Relaxed structures: LiCuIn2Te4

In LiCuIn2Te4, a fraction x of the Te atoms was replaced by Se. Every composition used one cell of 8 atoms with 4 of these sites, and the atoms and the lattice relaxed.

LiCuIn2Te4 (I-42m), relaxed in HSE06 (our DFT code):
{"group": "I-42m", "cell": {"a": 6.326, "c": 12.66}, "sites": [["Cu", "2b", 0, 0, 0.5], ["In", "4d", 0, 0.5, 0.25], ["Li", "2a", 0, 0, 0], ["Te", "8i", 0.2422, 0.2422, 0.6152]]}

LiCuIn2Te4 (I-42m), relaxed in PBE0-1/3 (our DFT code):
{"group": "I-42m", "cell": {"a": 6.296, "c": 12.66}, "sites": [["Cu", "2b", 0, 0, 0.5], ["In", "4d", 0, 0.5, 0.25], ["Li", "2a", 0, 0, 0], ["Te", "8i", 0.2428, 0.2428, 0.6161]]}

LiCuIn2Te4 (I-42m), relaxed in LDA (SIESTA):
{"group": "I-42m", "cell": {"a": 6.269, "c": 12.314}, "sites": [["Cu", "2b", 0, 0, 0.5], ["In", "4d", 0, 0.5, 0.25], ["Li", "2a", 0, 0, 0], ["Te", "8i", 0.2425, 0.2425, 0.6112]]}

LiCuIn2Te3Se (Cm), relaxed in PBEsol (our DFT code):
{"group": "Cm", "cell": {"a": 8.808, "b": 8.682, "c": 7.476, "beta": 125.27}, "sites": [["Cu", "2a", 0.4915, 0, 0.0074], ["In", "4b", 0.4939, 0.2427, 0.4911], ["Li", "2a", 0.0315, 0, 0.0195], ["Se", "2a", 0.3788, 0, 0.232], ["Te", "2a", 0.3454, 0.5, 0.2106], ["Te", "4b", 0.3825, 0.2431, 0.7742]]}

LiCuIn2Te3Se (Cm), relaxed in r2SCAN (our DFT code):
{"group": "Cm", "cell": {"a": 8.853, "b": 8.737, "c": 7.571, "beta": 125.1}, "sites": [["Cu", "2a", 0.4912, 0, 0.0077], ["In", "4b", 0.4944, 0.2423, 0.4912], ["Li", "2a", 0.0298, 0, 0.0178], ["Se", "2a", 0.3793, 0, 0.2355], ["Te", "2a", 0.3479, 0.5, 0.216], ["Te", "4b", 0.3815, 0.2427, 0.7704]]}

LiCuIn2Te2Se2 (Fmm2), relaxed in PBEsol (our DFT code):
{"group": "Fmm2", "cell": {"a": 8.467, "b": 8.726, "c": 11.969}, "sites": [["Cu", "4a", 0, 0, 0.4927], ["In", "8b", 0.25, 0.25, 0.2589], ["Li", "4a", 0, 0, 0.9798], ["Se", "8c", 0, 0.2373, 0.3905], ["Te", "8d", 0.2459, 0, 0.6143]]}

LiCuIn2Te2Se2 (Fmm2), relaxed in r2SCAN (our DFT code):
{"group": "Fmm2", "cell": {"a": 8.522, "b": 8.762, "c": 12.141}, "sites": [["Cu", "4a", 0, 0, 0.4923], ["In", "8b", 0.25, 0.25, 0.2588], ["Li", "4a", 0, 0, 0.9819], ["Se", "8c", 0, 0.2384, 0.388], ["Te", "8d", 0.2451, 0, 0.6161]]}

LiCuIn2Te2Se2 (Fmm2), relaxed in PBE0-1/3 (our DFT code):
{"group": "Fmm2", "cell": {"a": 8.456, "b": 8.728, "c": 12.214}, "sites": [["Cu", "4a", 0, 0, 0.4916], ["In", "8b", 0.25, 0.25, 0.2584], ["Li", "4a", 0, 0, 0.9829], ["Se", "8c", 0, 0.2418, 0.3855], ["Te", "8d", 0.2471, 0, 0.6188]]}

LiCuIn2Te2Se2 (Fmm2), relaxed in LDA (SIESTA):
{"group": "Fmm2", "cell": {"a": 8.441, "b": 8.7, "c": 11.85}, "sites": [["Cu", "4a", 0, 0, 0.4929], ["In", "8b", 0.25, 0.25, 0.2586], ["Li", "4a", 0, 0, 0.98], ["Se", "8c", 0, 0.24, 0.3913], ["Te", "8d", 0.2484, 0, 0.6136]]}

LiCuIn2TeSe3 (Cm), relaxed in HSE06 (our DFT code):
{"group": "Cm", "cell": {"a": 8.387, "b": 8.526, "c": 7.301, "beta": 124.49}, "sites": [["Cu", "2a", 0.4826, 0, 0.9919], ["In", "4b", 0.0027, 0.257, 0.5083], ["Li", "2a", 0.0131, 0, 0.983], ["Se", "2a", 0.3777, 0, 0.2453], ["Se", "4b", 0.3815, 0.2429, 0.7697], ["Te", "2a", 0.3581, 0.5, 0.2238]]}

LiCuIn2TeSe3 (Cm), relaxed in PBEsol (our DFT code):
{"group": "Cm", "cell": {"a": 8.353, "b": 8.494, "c": 7.186, "beta": 124.77}, "sites": [["Cu", "2a", 0.4836, 0, 0.9928], ["In", "4b", 0.0023, 0.2569, 0.5087], ["Li", "2a", 0.0132, 0, 0.9796], ["Se", "2a", 0.3767, 0, 0.2383], ["Se", "4b", 0.3842, 0.2397, 0.7778], ["Te", "2a", 0.3536, 0.5, 0.2162]]}

LiCuIn2TeSe3 (Cm), relaxed in r2SCAN (our DFT code):
{"group": "Cm", "cell": {"a": 8.399, "b": 8.528, "c": 7.271, "beta": 124.66}, "sites": [["Cu", "2a", 0.4831, 0, 0.9924], ["In", "4b", 0.0028, 0.2572, 0.5086], ["Li", "2a", 0.0131, 0, 0.9819], ["Se", "2a", 0.3777, 0, 0.2414], ["Se", "4b", 0.3828, 0.2405, 0.7732], ["Te", "2a", 0.3549, 0.5, 0.2206]]}

LiCuIn2Se4 (I-42m), relaxed in HSE06 (our DFT code):
{"group": "I-42m", "cell": {"a": 5.869, "c": 11.822}, "sites": [["Cu", "2b", 0, 0, 0.5], ["In", "4d", 0, 0.5, 0.25], ["Li", "2a", 0, 0, 0], ["Se", "8i", 0.2446, 0.2446, 0.6167]]}

LiCuIn2Se4 (I-42m), relaxed in PBE0-1/3 (our DFT code):
{"group": "I-42m", "cell": {"a": 5.844, "c": 11.812}, "sites": [["Cu", "2b", 0, 0, 0.5], ["In", "4d", 0, 0.5, 0.25], ["Li", "2a", 0, 0, 0], ["Se", "8i", 0.2453, 0.2453, 0.6175]]}

LiCuIn2Se4 (I-42m), relaxed in LDA (SIESTA):
{"group": "I-42m", "cell": {"a": 5.836, "c": 11.457}, "sites": [["Cu", "2b", 0, 0, 0.5], ["In", "4d", 0, 0.5, 0.25], ["Li", "2a", 0, 0, 0], ["Se", "8i", 0.245, 0.245, 0.6117]]}
